Relaxed structures: CsO

Films of CsO with (110) faces were cut to different thicknesses. Each has the bulk's composition, and bare surfaces. The in-plane lattice was held at the bulk's, and all atoms relaxed.

CsO (Cmce), relaxed in HSE06:
{"group": "Cmce", "cell": {"a": 7.554, "b": 7.768, "c": 7.231}, "sites": [["Cs", "8e", 0.25, 0.1592, 0.75], ["O", "8f", 0, 0.0757, 0.4387]]}

CsO (Cmce), relaxed in PBEsol:
{"group": "Cmce", "cell": {"a": 7.442, "b": 7.592, "c": 7.134}, "sites": [["Cs", "8e", 0.25, 0.1627, 0.75], ["O", "8f", 0, 0.0772, 0.4369]]}

CsO (Cmce), relaxed in r2SCAN+D4:
{"group": "Cmce", "cell": {"a": 7.538, "b": 7.68, "c": 7.192}, "sites": [["Cs", "8e", 0.25, 0.1613, 0.75], ["O", "8f", 0, 0.0776, 0.4375]]}

The (110) surface of CsO (Cmce), 8.0 Å film, relaxed in HSE06:
12
Lattice="7.2314 0 0 0 5.4178 0 0 0 19.2425" pbc="T T F"
Cs 1.242 4.668 6.259
O 0.334 1.983 6.701
Cs 5.048 0.717 7.246
O 6.722 2.953 7.42
Cs 1.782 2.234 9.211
O 3.142 5.06 9.298
O 4.089 0.571 9.945
Cs 5.449 3.398 10.031
O 0.509 2.678 11.823
Cs 2.183 4.915 11.997
O 6.897 3.648 12.542
Cs 5.989 0.964 12.983

The (110) surface of CsO (Cmce), 8.0 Å film, relaxed in PBEsol:
12
Lattice="7.1343 0 0 0 5.3156 0 0 0 19.2425" pbc="T T F"
Cs 1.327 4.662 6.385
O 0.37 1.977 6.765
Cs 5.037 0.662 7.272
O 6.631 2.953 7.453
Cs 1.778 2.242 9.237
O 3.085 4.959 9.3
O 4.049 0.566 9.943
Cs 5.356 3.283 10.006
O 0.503 2.572 11.789
Cs 2.097 4.863 11.97
O 6.765 3.548 12.478
Cs 5.807 0.863 12.858

The (110) surface of CsO (Cmce), 8.0 Å film, relaxed in r2SCAN:
12
Lattice="7.2163 0 0 0 5.3953 0 0 0 19.2425" pbc="T T F"
Cs 1.401 4.741 6.36
O 0.401 2.044 6.718
Cs 5.15 0.669 7.262
O 6.732 3.028 7.413
Cs 1.798 2.268 9.233
O 3.129 5.043 9.273
O 4.087 0.565 9.969
Cs 5.418 3.34 10.01
O 0.484 2.58 11.83
Cs 2.067 4.939 11.98
O 6.815 3.564 12.524
Cs 5.816 0.867 12.883

The (110) surface of CsO (Cmce), 8.0 Å film, relaxed in r2SCAN+D4:
12
Lattice="7.1921 0 0 0 5.3808 0 0 0 19.2425" pbc="T T F"
Cs 1.408 4.734 6.359
O 0.403 2.043 6.719
Cs 5.135 0.661 7.261
O 6.708 3.028 7.409
Cs 1.791 2.265 9.233
O 3.117 5.028 9.274
O 4.076 0.565 9.968
Cs 5.401 3.328 10.01
O 0.484 2.565 11.833
Cs 2.057 4.932 11.981
O 6.789 3.55 12.524
Cs 5.784 0.859 12.884

The (110) surface of CsO (Cmce), 10.6 Å film, relaxed in HSE06:
16
Lattice="7.2314 0 0 0 5.4178 0 0 0 21.8996" pbc="T T F"
Cs 1.491 4.726 6.424
O 0.507 2.051 6.779
Cs 5.216 0.764 7.14
O 6.88 2.997 7.511
O 3.249 5.048 9.059
Cs 1.886 2.222 9.264
O 4.172 0.51 9.801
Cs 5.525 3.398 10.017
Cs 1.909 4.996 11.882
O 0.556 2.466 12.099
Cs 5.502 0.754 12.636
O 6.865 3.346 12.841
O 3.264 5.396 14.388
Cs 1.6 2.212 14.76
O 4.123 0.925 15.12
Cs 5.107 3.668 15.476

The (110) surface of CsO (Cmce), 10.6 Å film, relaxed in PBEsol:
16
Lattice="7.1343 0 0 0 5.3156 0 0 0 21.8996" pbc="T T F"
Cs 1.515 4.707 6.525
O 0.51 2.037 6.858
Cs 5.171 0.704 7.199
O 6.76 2.99 7.564
O 3.179 4.965 9.087
Cs 1.855 2.236 9.309
O 4.117 0.518 9.834
Cs 5.43 3.294 10.041
Cs 1.863 4.941 11.859
O 0.55 2.402 12.066
Cs 5.422 0.683 12.591
O 6.746 3.27 12.813
O 3.193 5.246 14.336
Cs 1.604 2.215 14.701
O 4.077 0.883 15.042
Cs 5.082 3.528 15.375

The (110) surface of CsO (Cmce), 10.6 Å film, relaxed in r2SCAN:
16
Lattice="7.2163 0 0 0 5.3953 0 0 0 21.8996" pbc="T T F"
Cs 1.542 4.774 6.442
O 0.513 2.091 6.779
Cs 5.254 0.7 7.177
O 6.838 3.053 7.496
O 3.213 5.038 9.068
Cs 1.869 2.265 9.268
O 4.146 0.518 9.842
Cs 5.491 3.346 10.036
Cs 1.882 5.013 11.863
O 0.538 2.446 12.057
Cs 5.477 0.698 12.632
O 6.821 3.321 12.832
O 3.23 5.305 14.403
Cs 1.646 2.264 14.722
O 4.121 0.872 15.121
Cs 5.15 3.585 15.457

The (110) surface of CsO (Cmce), 10.6 Å film, relaxed in r2SCAN+D4:
16
Lattice="7.1921 0 0 0 5.3808 0 0 0 21.8996" pbc="T T F"
Cs 1.543 4.765 6.439
O 0.512 2.089 6.78
Cs 5.236 0.692 7.18
O 6.811 3.053 7.493
O 3.2 5.024 9.071
Cs 1.861 2.263 9.269
O 4.133 0.519 9.845
Cs 5.472 3.334 10.039
Cs 1.876 5.003 11.861
O 0.537 2.437 12.054
Cs 5.457 0.693 12.631
O 6.796 3.312 12.828
O 3.215 5.284 14.406
Cs 1.64 2.263 14.719
O 4.108 0.867 15.12
Cs 5.139 3.572 15.46

The (110) surface of CsO (Cmce), 13.3 Å film, relaxed in HSE06:
20
Lattice="7.2314 0 0 0 5.4178 0 0 0 24.5566" pbc="T T F"
Cs 1.295 4.69 6.294
O 0.345 2.014 6.69
Cs 5.076 0.694 7.18
O 6.725 2.967 7.422
O 3.116 5.021 9.12
Cs 1.779 2.233 9.163
O 4.039 0.488 9.856
Cs 5.415 3.338 10.011
Cs 1.819 5.023 11.814
O 0.441 2.439 11.876
Cs 5.412 0.716 12.743
O 6.79 3.299 12.68
Cs 1.817 2.4 14.546
O 3.193 5.25 14.701
O 4.115 0.717 15.436
Cs 5.452 3.505 15.393
O 0.507 2.771 17.135
Cs 2.155 5.044 17.377
O 6.887 3.725 17.866
Cs 5.936 1.048 18.263

The (110) surface of CsO (Cmce), 13.3 Å film, relaxed in PBEsol:
20
Lattice="7.1343 0 0 0 5.3156 0 0 0 24.5566" pbc="T T F"
Cs 1.357 4.708 6.455
O 0.366 2.039 6.8
Cs 5.053 0.67 7.253
O 6.622 2.997 7.509
Cs 1.761 2.255 9.24
O 3.063 4.955 9.165
O 4.002 0.518 9.9
Cs 5.327 3.259 10.05
Cs 1.795 4.965 11.832
O 0.448 2.391 11.872
Cs 5.339 0.665 12.724
O 6.687 3.239 12.685
Cs 1.808 2.371 14.506
O 3.133 5.112 14.657
Cs 5.373 3.375 15.317
O 4.071 0.675 15.391
O 0.512 2.633 17.047
Cs 2.081 4.96 17.304
O 6.768 3.591 17.756
Cs 5.777 0.922 18.102

The (110) surface of CsO (Cmce), 13.3 Å film, relaxed in r2SCAN:
20
Lattice="7.2163 0 0 0 5.3953 0 0 0 24.5566" pbc="T T F"
Cs 1.414 4.771 6.366
O 0.392 2.089 6.709
Cs 5.157 0.667 7.205
O 6.722 3.056 7.428
O 3.113 5.032 9.113
Cs 1.788 2.279 9.189
O 4.047 0.516 9.883
Cs 5.4 3.313 10.021
Cs 1.817 5.032 11.821
O 0.448 2.424 11.868
Cs 5.399 0.682 12.736
O 6.768 3.29 12.689
Cs 1.817 2.402 14.535
O 3.17 5.198 14.673
O 4.103 0.683 15.443
Cs 5.428 3.436 15.367
O 0.494 2.659 17.129
Cs 2.059 5.047 17.352
O 6.824 3.626 17.847
Cs 5.803 0.943 18.19

The (110) surface of CsO (Cmce), 13.3 Å film, relaxed in r2SCAN+D4:
20
Lattice="7.1921 0 0 0 5.3808 0 0 0 24.5566" pbc="T T F"
Cs 1.428 4.766 6.37
O 0.401 2.09 6.714
Cs 5.15 0.663 7.209
O 6.705 3.059 7.428
O 3.106 5.02 9.119
Cs 1.786 2.278 9.194
O 4.04 0.52 9.887
Cs 5.385 3.304 10.025
Cs 1.813 5.021 11.821
O 0.448 2.415 11.87
Cs 5.379 0.678 12.735
O 6.744 3.284 12.687
Cs 1.807 2.395 14.532
O 3.152 5.179 14.669
O 4.086 0.679 15.438
Cs 5.406 3.421 15.362
O 0.488 2.64 17.129
Cs 2.042 5.036 17.347
O 6.792 3.609 17.842
Cs 5.764 0.933 18.186

The (110) surface of CsO (Cmce), 15.9 Å film, relaxed in HSE06:
24
Lattice="7.2314 0 0 0 5.4178 0 0 0 27.2136" pbc="T T F"
Cs 1.416 4.711 6.309
O 0.451 2.04 6.689
Cs 5.184 0.713 7.146
O 6.828 2.988 7.424
O 3.214 5.03 9.068
Cs 1.871 2.235 9.158
O 4.135 0.49 9.814
Cs 5.502 3.341 9.998
Cs 1.896 5.021 11.783
O 0.527 2.438 11.895
Cs 5.492 0.688 12.7
O 6.872 3.287 12.709
Cs 1.876 2.395 14.514
O 3.256 5.213 14.504
O 4.142 0.645 15.318
Cs 5.512 3.48 15.431
Cs 1.886 5.16 17.216
O 0.52 2.593 17.4
Cs 5.487 0.848 18.056
O 6.83 3.471 18.145
O 3.212 0.095 19.789
Cs 1.568 2.37 20.067
O 4.067 1.043 20.524
Cs 5.031 3.789 20.904

The (110) surface of CsO (Cmce), 15.9 Å film, relaxed in PBEsol:
24
Lattice="7.1343 0 0 0 5.3156 0 0 0 27.2136" pbc="T T F"
Cs 1.464 4.712 6.48
O 0.465 2.045 6.82
Cs 5.151 0.673 7.243
O 6.717 3 7.528
O 3.149 4.959 9.137
Cs 1.841 2.254 9.259
O 4.086 0.515 9.883
Cs 5.404 3.259 10.059
Cs 1.857 4.967 11.822
O 0.517 2.396 11.918
Cs 5.406 0.647 12.703
O 6.75 3.236 12.735
Cs 1.838 2.377 14.511
O 3.183 5.104 14.479
O 4.084 0.628 15.295
Cs 5.424 3.374 15.392
Cs 1.837 5.082 17.155
O 0.519 2.51 17.331
Cs 5.408 0.77 17.955
O 6.717 3.381 18.077
O 3.15 0.025 19.686
Cs 1.584 2.352 19.971
O 4.032 0.98 20.393
Cs 5.031 3.628 20.733

The (110) surface of CsO (Cmce), 15.9 Å film, relaxed in r2SCAN:
24
Lattice="7.2163 0 0 0 5.3953 0 0 0 27.2136" pbc="T T F"
Cs 1.498 4.782 6.362
O 0.472 2.1 6.704
Cs 5.235 0.677 7.175
O 6.8 3.066 7.423
O 3.187 5.038 9.07
Cs 1.856 2.283 9.182
O 4.119 0.519 9.846
Cs 5.466 3.316 10.012
Cs 1.87 5.037 11.787
O 0.509 2.432 11.889
Cs 5.46 0.665 12.699
O 6.825 3.288 12.717
Cs 1.852 2.405 14.515
O 3.217 5.177 14.496
O 4.117 0.638 15.325
Cs 5.478 3.429 15.427
Cs 1.858 5.149 17.202
O 0.511 2.551 17.368
Cs 5.464 0.786 18.032
O 6.795 3.427 18.143
O 3.192 0.004 19.79
Cs 1.627 2.392 20.038
O 4.08 0.969 20.509
Cs 5.106 3.683 20.851

The (110) surface of CsO (Cmce), 15.9 Å film, relaxed in r2SCAN+D4:
24
Lattice="7.1921 0 0 0 5.3808 0 0 0 27.2136" pbc="T T F"
Cs 1.5 4.764 6.366
O 0.471 2.088 6.711
Cs 5.217 0.663 7.182
O 6.774 3.055 7.426
O 3.174 5.018 9.08
Cs 1.848 2.274 9.189
O 4.107 0.515 9.852
Cs 5.447 3.301 10.018
Cs 1.864 5.023 11.791
O 0.509 2.422 11.892
Cs 5.441 0.66 12.699
O 6.8 3.279 12.718
Cs 1.845 2.402 14.515
O 3.204 5.163 14.496
O 4.105 0.64 15.321
Cs 5.46 3.42 15.423
Cs 1.851 5.142 17.196
O 0.511 2.546 17.361
Cs 5.444 0.787 18.025
O 6.77 3.425 18.133
O 3.178 0.006 19.788
Cs 1.621 2.399 20.032
O 4.067 0.973 20.502
Cs 5.096 3.679 20.847
